Relaxed structures: TaC

The crystal structure of TaC was changed from rocksalt to NiAs type, WC type, wurtzite or zinc blende. The composition was held, and the atoms and the lattice relaxed within each structure's symmetry.

TaC (P63/mmc), started as NiAs type, relaxed in PBEsol (VASP):
{"group": "P6_3/mmc", "cell": {"a": 3.106, "c": 5.526}, "sites": [["C", "2c", "1/3", "2/3", 0.25], ["Ta", "2a", 0, 0, 0]]}

TaC (F-43m), relaxed in PBEsol (VASP):
{"group": "F-43m", "cell": {"a": 4.795}, "sites": [["C", "4d", 0.25, 0.25, 0.75], ["Ta", "4a", 0, 0, 0]]}
